Relaxed structures: U3Pt3Sn4

In U3Pt3Sn4, one Sn atom in 16 was replaced by Al, Cd or Sb. All runs used one cell of 40 atoms, in which the atoms and the lattice relaxed.

U3Pt3Sn4 (I-43d), spin-polarized, not the ground state, relaxed in PBEsol:
{"group": "I-43d", "cell": {"a": 9.555}, "sites": [["Pt", "12b", 0, 0.25, 0.875], ["Sn", "16c", 0.0915, 0.0915, 0.0915], ["U", "12a", 0, 0.25, 0.375]]}

Cd substituting for Sn in U3Pt3Sn4 (I-43d), 1 in 16, spin-polarized, not the ground state, relaxed in PBEsol:
{"group": "R3", "cell": {"a": 13.535, "c": 16.56}, "sites": [["Cd", "3a", 0, 0, 0.6613], ["Pt", "9b", 0.0395, 0.8319, 0.9583], ["Pt", "9b", 0.0407, 0.8334, 0.4595], ["Pt", "9b", 0.0408, 0.2074, 0.2079], ["Pt", "9b", 0.0426, 0.2123, 0.7072], ["Sn", "3a", 0, 0, 0.1574], ["Sn", "3a", 0, 0, 0.4096], ["Sn", "3a", 0, 0, 0.9076], ["Sn", "9b", 0.0418, 0.7729, 0.6147], ["Sn", "9b", 0.0442, 0.7722, 0.1137], ["Sn", "9b", 0.0448, 0.2705, 0.3636], ["Sn", "9b", 0.0467, 0.272, 0.864], ["U", "9b", 0.1627, 0.4543, 0.2077], ["U", "9b", 0.1657, 0.4582, 0.7077], ["U", "9b", 0.1665, 0.7082, 0.9582], ["U", "9b", 0.167, 0.711, 0.4588]]}
